Relaxed structures: In7As2Sb5

In In7As2Sb5, one As atom in 6 was replaced by Si, Ge or Sn. All runs used one cell of 42 atoms, in which the atoms and the lattice relaxed.

In7As2Sb5 (C2/m), relaxed in r2SCAN:
{"group": "C2/m", "cell": {"a": 7.153, "b": 4.17, "c": 25.139, "beta": 94.85}, "sites": [["As", "4i", 0.2128, 0, 0.6391], ["In", "2a", 0, 0, 0], ["In", "4i", 0.066, 0.5, 0.7004], ["In", "4i", 0.141, 0, 0.4246], ["In", "4i", 0.2165, 0.5, 0.1492], ["Sb", "2d", 0, 0.5, 0.5], ["Sb", "4i", 0.0737, 0, 0.2211], ["Sb", "4i", 0.142, 0.5, 0.9258]]}

In7As2Sb5 (started in C2/m), relaxed in PBEsol (doubtful: it relaxed to a cell whose proportions differ from the given one's by over 8%):
{"group": "P-1", "cell": {"a": 4.104, "b": 4.108, "c": 25.05, "alpha": 85.71, "beta": 85.66, "gamma": 60.04}, "sites": [["As", "2i", 0.2134, 0.2133, 0.3611], ["In", "1a", 0, 0, 0], ["In", "2i", 0.1407, 0.1407, 0.5758], ["In", "2i", 0.2838, 0.2837, 0.1491], ["In", "2i", 0.4336, 0.4338, 0.7004], ["Sb", "1h", 0.5, 0.5, 0.5], ["Sb", "2i", 0.0734, 0.0736, 0.7786], ["Sb", "2i", 0.3579, 0.358, 0.9257]]}

In7As2Sb5 (C2/m), relaxed in HSE06:
{"group": "C2/m", "cell": {"a": 7.107, "b": 4.158, "c": 25.196, "beta": 94.69}, "sites": [["As", "4i", 0.2132, 0, 0.6391], ["In", "2a", 0, 0, 0], ["In", "4i", 0.0658, 0.5, 0.7001], ["In", "4i", 0.1406, 0, 0.4245], ["In", "4i", 0.2165, 0.5, 0.1493], ["Sb", "2d", 0, 0.5, 0.5], ["Sb", "4i", 0.0737, 0, 0.2209], ["Sb", "4i", 0.142, 0.5, 0.9257]]}

Si substituting for As in In7As2Sb5 (C2/m), 1 in 6, relaxed in r2SCAN:
42
Lattice="0.0009 -7.1819 -0.0125 -6.2488 -3.5902 -0.0053 0.0025 2.3502 -24.9178" pbc="T T T"
In -4.162 -4.829 -24.921
In 0.004 -4.827 -24.924
In -2.081 -1.238 -24.915
Sb -2.067 -6.028 -23.074
Sb -4.176 -2.437 -23.068
Sb 0.003 -2.419 -23.061
In -4.161 -7.216 -21.227
In -2.082 -3.625 -21.22
In 0.002 -0.034 -21.157
Sb -4.126 -4.837 -19.402
Sb 0.003 -4.775 -19.411
Sb -2.117 -1.246 -19.396
In -2.054 -6.029 -17.433
In -4.19 -2.439 -17.427
In 0.002 -2.398 -17.427
As -4.164 -7.211 -15.944
As -2.081 -3.62 -15.936
Si 0.002 -0.028 -15.922
In -4.19 -4.803 -14.386
In 0.003 -4.842 -14.385
In -2.055 -1.212 -14.381
Sb -2.117 -5.993 -12.489
Sb 0.001 -2.463 -12.48
Sb -4.127 -2.401 -12.483
In -4.165 -7.202 -10.595
In -6.247 -3.611 -10.629
In -2.081 -3.612 -10.588
As -4.172 -4.803 -9.011
As 0.002 -4.811 -9.014
As -2.075 -1.212 -9.007
In -2.081 -6.001 -7.478
In -4.165 -2.409 -7.472
In 0.001 -2.407 -7.469
Sb -4.162 -7.193 -5.527
Sb -2.084 -3.603 -5.521
Sb 0.001 -0.004 -5.503
In -4.171 -4.794 -3.724
In 0.001 -4.791 -3.723
In -2.077 -1.203 -3.719
Sb -2.085 -5.984 -1.851
Sb 0.001 -2.399 -1.852
Sb -4.162 -2.393 -1.844

Si substituting for As in In7As2Sb5 (C2/m), 1 in 6, relaxed in PBEsol (doubtful: it relaxed to a cell whose proportions differ from the given one's by over 8%):
42
Lattice="0.0009 -7.1049 -0.0236 -6.161 -3.5517 -0.0111 0.0015 2.2863 -24.9122" pbc="T T T"
In -4.1 -4.82 -24.927
In 0.002 -4.806 -24.932
In -2.057 -1.267 -24.915
Sb -2.03 -6.002 -23.079
Sb -4.127 -2.449 -23.068
Sb 0.002 -2.424 -23.059
In -4.1 -7.173 -21.245
In -2.057 -3.621 -21.234
In 0.002 -0.069 -21.144
Sb -4.064 -4.826 -19.396
Sb 0.002 -4.745 -19.406
Sb -2.094 -1.273 -19.384
In -2.015 -5.995 -17.45
In -4.144 -2.442 -17.438
In 0.001 -2.388 -17.436
As -4.104 -7.16 -15.948
As -2.053 -3.608 -15.935
Si 0.002 -0.056 -15.914
In -4.138 -4.775 -14.4
In 0.002 -4.821 -14.404
In -2.021 -1.222 -14.391
Sb -2.091 -5.942 -12.502
Sb 0 -2.465 -12.485
Sb -4.069 -2.388 -12.49
In -4.103 -7.138 -10.586
In -6.16 -3.587 -10.624
In -2.056 -3.587 -10.574
As -6.158 -8.326 -9.04
As -4.113 -4.766 -9.022
As -2.043 -1.213 -9.012
In -2.052 -5.948 -7.485
In -4.106 -2.395 -7.473
In 0.001 -2.399 -7.469
Sb -4.105 -7.12 -5.544
Sb -2.056 -3.568 -5.532
Sb 0 -0.008 -5.518
In -4.116 -4.747 -3.728
In 0.001 -4.742 -3.727
In -2.045 -1.195 -3.717
Sb -2.055 -5.922 -1.868
Sb -4.105 -2.37 -1.856
Sb 0 -2.375 -1.851

Si substituting for As in In7As2Sb5 (C2/m), 1 in 6, relaxed in HSE06:
42
Lattice="0.0003 -7.1219 -0.025 -6.2294 -3.5607 -0.0125 -0.0011 2.2872 -25.0471" pbc="T T T"
In -4.149 -4.835 -25.065
In -0.001 -4.825 -25.069
In -2.082 -1.274 -25.053
Sb -2.057 -6.024 -23.206
Sb -4.174 -2.462 -23.194
Sb -0.001 -2.431 -23.183
In -4.152 -7.194 -21.362
In -6.229 -3.631 -21.269
In -2.079 -3.633 -21.349
Sb -6.229 -8.318 -19.542
Sb -4.106 -4.836 -19.524
Sb -2.123 -1.275 -19.513
In -2.049 -6.012 -17.529
In -4.181 -2.45 -17.517
In -0.001 -2.404 -17.513
As -4.155 -7.179 -16.039
As -2.081 -3.62 -16.026
Si -0.002 -0.056 -16.008
In -6.229 -8.396 -14.492
In -4.181 -4.79 -14.479
In -2.049 -1.229 -14.468
Sb -6.227 -6.033 -12.566
Sb -2.116 -5.962 -12.562
Sb -4.107 -2.4 -12.55
In -4.154 -7.158 -10.654
In -0.002 -0.035 -10.679
In -2.076 -3.595 -10.641
As -4.167 -4.777 -9.069
As -0.003 -4.787 -9.069
As -2.07 -1.216 -9.052
In -2.079 -5.963 -7.537
In -4.153 -2.404 -7.524
In 0 -2.4 -7.517
Sb -4.148 -7.143 -5.563
Sb -2.079 -3.582 -5.551
Sb 0 -0.011 -5.528
In -4.163 -4.76 -3.755
In 0 -4.754 -3.752
In -2.066 -1.2 -3.741
Sb -6.229 -5.944 -1.879
Sb -2.081 -5.937 -1.88
Sb -4.149 -2.376 -1.867

Ge substituting for As in In7As2Sb5 (C2/m), 1 in 6, relaxed in r2SCAN:
42
Lattice="0.0013 -7.2013 -0.0087 -6.2572 -3.5995 -0.0032 0.0035 2.3699 -24.8868" pbc="T T T"
In -4.172 -4.825 -24.889
In -2.077 -1.226 -24.885
Sb -2.071 -6.03 -23.05
Sb -4.179 -2.43 -23.042
Sb 0.004 -2.419 -23.034
In -4.164 -7.223 -21.196
In -2.084 -3.624 -21.192
In 0.002 -0.025 -21.154
Sb -6.252 -8.394 -19.393
Sb -4.144 -4.831 -19.38
Sb -2.107 -1.232 -19.377
In -2.095 -6.013 -17.436
In -4.157 -2.414 -17.428
In 0.003 -2.443 -17.431
As -4.167 -7.223 -15.918
As -2.082 -3.621 -15.912
Ge -0.002 -0.019 -15.905
In -6.253 -8.401 -14.34
In -4.158 -4.829 -14.344
In -2.095 -1.229 -14.335
Sb -6.253 -6.04 -12.462
Sb -2.102 -6.01 -12.464
Sb -4.15 -2.413 -12.458
In -4.169 -7.217 -10.578
In -2.082 -3.615 -10.573
In 0 -0.015 -10.587
As -4.178 -4.811 -8.993
As 0.002 -4.818 -8.997
As -2.078 -1.211 -8.986
In -6.255 -6.005 -7.455
In -2.081 -6.013 -7.459
In -4.173 -2.413 -7.454
Sb -4.167 -7.21 -5.518
Sb -2.086 -3.61 -5.514
Sb 0.001 -0.001 -5.488
In -4.173 -4.804 -3.717
In 0.002 -4.803 -3.716
In -2.082 -1.203 -3.713
Sb 0.001 -2.407 -1.858
Sb -2.088 -5.998 -1.839
Sb -4.166 -2.397 -1.834
In -6.256 -3.602 -0.002

Ge substituting for As in In7As2Sb5 (C2/m), 1 in 6, relaxed in PBEsol (doubtful: it relaxed to a cell whose proportions differ from the given one's by over 8%):
42
Lattice="0.0017 -7.1222 -0.0203 -6.1672 -3.5595 -0.0088 0.0038 2.3038 -24.898" pbc="T T T"
In -4.107 -4.814 -24.914
In -2.05 -1.254 -24.904
Sb -2.034 -5.999 -23.072
Sb -4.123 -2.438 -23.062
Sb 0.005 -2.427 -23.052
In -4.1 -7.179 -21.229
In -2.058 -3.617 -21.219
In 0.002 -0.059 -21.165
Sb -4.085 -4.816 -19.394
Sb 0.003 -4.767 -19.402
Sb -2.078 -1.256 -19.381
In -2.055 -5.976 -17.466
In -4.105 -2.416 -17.454
In 0.004 -2.437 -17.453
As -4.101 -7.168 -15.929
Ge -6.162 -3.607 -15.916
As -2.053 -3.61 -15.918
In -4.102 -4.8 -14.358
In 0.004 -4.778 -14.36
In -2.059 -1.239 -14.349
Sb -2.072 -5.963 -12.477
Sb -4.094 -2.401 -12.468
Sb 0 -2.441 -12.468
In -4.106 -7.152 -10.573
In -2.057 -3.591 -10.563
In 0.002 -0.03 -10.579
As -6.163 -8.338 -9.021
As -4.116 -4.774 -9.008
As -2.045 -1.213 -8.998
In -2.05 -5.961 -7.473
In -4.112 -2.399 -7.463
In 0.002 -2.396 -7.457
Sb -4.108 -7.136 -5.539
Sb -2.056 -3.576 -5.529
Sb 0.001 -0.007 -5.508
In -4.116 -4.756 -3.725
In 0.002 -4.755 -3.725
In -2.05 -1.195 -3.715
Sb -2.056 -5.934 -1.862
Sb -4.109 -2.373 -1.851
Sb 0.001 -2.381 -1.861
In 0.002 -7.118 -0.024

Ge substituting for As in In7As2Sb5 (C2/m), 1 in 6, relaxed in HSE06:
42
Lattice="-0.001 -7.1332 -0.0235 -6.238 -3.5675 -0.0123 -0.0027 2.2965 -25.0357" pbc="T T T"
In -4.165 -4.834 -25.056
In -2.079 -1.266 -25.044
Sb -2.064 -6.025 -23.204
Sb -4.18 -2.459 -23.194
Sb -0.003 -2.437 -23.178
In -4.16 -7.201 -21.352
In -2.085 -3.633 -21.34
In -0.002 -0.068 -21.276
Sb -4.124 -4.832 -19.522
Sb -0.004 -4.778 -19.529
Sb -2.118 -1.265 -19.51
In -6.24 -6.026 -17.55
In -2.098 -5.994 -17.547
In -4.145 -2.426 -17.537
As -4.161 -7.19 -16.022
Ge -6.239 -3.621 -16.019
As -2.082 -3.622 -16.013
In -4.146 -4.816 -14.443
In -0.003 -4.79 -14.436
In -2.095 -1.25 -14.431
Sb -2.107 -5.979 -12.545
Sb -4.135 -2.412 -12.532
Sb -0.002 -2.445 -12.542
In -4.161 -7.166 -10.647
In -2.081 -3.599 -10.636
In -0.001 -0.033 -10.644
As -4.172 -4.783 -9.052
As -0.003 -4.79 -9.063
As -2.07 -1.216 -9.041
In -2.078 -5.974 -7.526
In -4.163 -2.407 -7.515
In -0.002 -2.398 -7.506
Sb -4.156 -7.155 -5.565
Sb -2.084 -3.587 -5.553
Sb 0 -0.009 -5.513
In -4.166 -4.768 -3.753
In -0.001 -4.762 -3.75
In -2.073 -1.201 -3.741
Sb -2.088 -5.946 -1.87
Sb -4.152 -2.38 -1.858
Sb -0.001 -2.392 -1.881
In 0 -0.001 -0.005

Sn substituting for As in In7As2Sb5 (C2/m), 1 in 6, relaxed in r2SCAN:
42
Lattice="0.0022 -7.2442 -0.0206 -6.3123 -3.6201 -0.0084 0.006 2.3437 -24.7503" pbc="T T T"
Sb -2.091 -6.099 -22.96
Sb -4.206 -2.477 -22.949
Sb 0.007 -2.495 -22.931
In -4.194 -7.304 -21.106
In -6.306 -3.685 -21.138
In -2.105 -3.684 -21.094
Sb -6.305 -8.521 -19.328
Sb -4.219 -4.875 -19.318
Sb -2.081 -1.251 -19.31
In -2.231 -6.009 -17.435
In 0.003 -2.621 -17.427
In -4.066 -2.391 -17.427
As -4.206 -7.293 -15.841
As -2.096 -3.667 -15.822
Sn 0.005 -0.045 -15.838
In -6.305 -8.356 -14.202
In -4.083 -4.938 -14.197
In -2.225 -1.312 -14.185
Sb -2.076 -6.08 -12.372
Sb -4.229 -2.461 -12.36
Sb 0.003 -2.417 -12.391
In -4.201 -7.268 -10.52
In -2.104 -3.648 -10.508
In 0.003 -0.028 -10.45
As -6.308 -8.465 -8.955
As -4.214 -4.854 -8.927
As -2.093 -1.232 -8.921
In -2.091 -6.063 -7.404
In -4.215 -2.439 -7.392
In 0.002 -2.427 -7.387
Sb -4.201 -7.267 -5.494
Sb -2.106 -3.646 -5.483
Sb 0.001 -0.01 -5.447
In -4.208 -4.839 -3.705
In 0.003 -4.841 -3.704
In -2.103 -1.217 -3.695
Sb 0.001 -2.428 -1.867
Sb -2.11 -6.036 -1.836
Sb -4.2 -2.413 -1.824
In -4.223 -7.236 -0.025
In -2.087 -3.615 -0.015
In 0 -0.015 -0.016

Sn substituting for As in In7As2Sb5 (C2/m), 1 in 6, relaxed in PBEsol (doubtful: it relaxed to a cell whose proportions differ from the given one's by over 8%):
42
Lattice="0.0006 -7.1864 -0.0024 -6.1821 -3.5926 -0.0006 0.0012 2.3874 -24.8563" pbc="T T T"
Sb -2.066 -5.976 -23.042
Sb -4.114 -2.383 -23.041
Sb 0.001 -2.425 -23.031
In -4.106 -7.184 -21.168
In -2.072 -3.591 -21.167
In 0.001 -0.012 -21.248
Sb -4.158 -4.774 -19.375
Sb 0.001 -4.823 -19.4
Sb -2.021 -1.181 -19.374
In -6.18 -6.153 -17.494
In -2.176 -5.916 -17.504
In -4.004 -2.322 -17.503
As -4.111 -7.194 -15.874
As -2.068 -3.6 -15.875
Sn 0.001 -0.007 -15.881
In -4.011 -4.871 -14.229
In 0.001 -4.656 -14.237
In -2.169 -1.279 -14.227
Sb -2.021 -6.022 -12.405
Sb -4.16 -2.429 -12.404
Sb 0.001 -2.375 -12.4
In -4.114 -7.195 -10.53
In -2.066 -3.602 -10.529
In 0 -0.002 -10.461
As -4.12 -4.802 -8.956
As 0.001 -4.787 -8.959
As -2.061 -1.209 -8.955
In -2.05 -6.001 -7.425
In -4.131 -2.407 -7.423
In 0.001 -2.387 -7.418
Sb -4.12 -7.187 -5.507
Sb -2.061 -3.594 -5.506
Sb 0.001 0.006 -5.481
In -4.115 -4.786 -3.707
In 0.001 -4.797 -3.708
In -2.066 -1.194 -3.706
Sb 0 -2.403 -1.881
Sb -2.064 -5.981 -1.838
Sb -4.117 -2.387 -1.836
In -4.142 -7.169 -0.013
In -2.039 -3.576 -0.012
In 0 -0.022 -0.025

Sn substituting for As in In7As2Sb5 (C2/m), 1 in 6, relaxed in HSE06:
42
Lattice="-0.0002 -7.1895 -0.0246 -6.2856 -3.5949 -0.0125 -0.0012 2.3126 -24.8972" pbc="T T T"
Sb -2.093 -6.067 -23.103
Sb -4.195 -2.472 -23.091
Sb -0.001 -2.497 -23.065
In -0.001 -0.078 -21.277
In -4.186 -7.262 -21.23
In -2.102 -3.667 -21.218
Sb -0.001 -4.884 -19.449
Sb -4.212 -4.842 -19.44
Sb -2.076 -1.248 -19.429
In -2.249 -5.976 -17.538
In -0.001 -2.63 -17.536
In -4.039 -2.379 -17.527
As -4.204 -7.253 -15.928
As -2.085 -3.658 -15.919
Sn -0.001 -0.053 -15.943
In -4.059 -4.908 -14.282
In -0.002 -4.698 -14.262
In -2.228 -1.314 -14.269
Sb -6.286 -5.974 -12.486
Sb -2.07 -6.043 -12.443
Sb -4.217 -2.448 -12.431
In -4.192 -7.218 -10.587
In -2.095 -3.622 -10.576
In -0.001 -0.029 -10.492
As -4.203 -4.821 -8.986
As -0.001 -4.808 -8.999
As -2.084 -1.226 -8.971
In -2.085 -6.023 -7.46
In -4.202 -2.429 -7.447
In 0 -2.403 -7.439
Sb -4.185 -7.217 -5.536
Sb -2.1 -3.622 -5.523
Sb 0 -0.012 -5.466
In -4.189 -4.804 -3.733
In 0 -4.809 -3.732
In -2.097 -1.21 -3.72
Sb 0 -2.42 -1.899
Sb -2.106 -5.994 -1.846
Sb -4.18 -2.399 -1.833
In -4.216 -7.179 -0.032
In -2.07 -3.584 -0.02
In 0 -0.031 -0.023
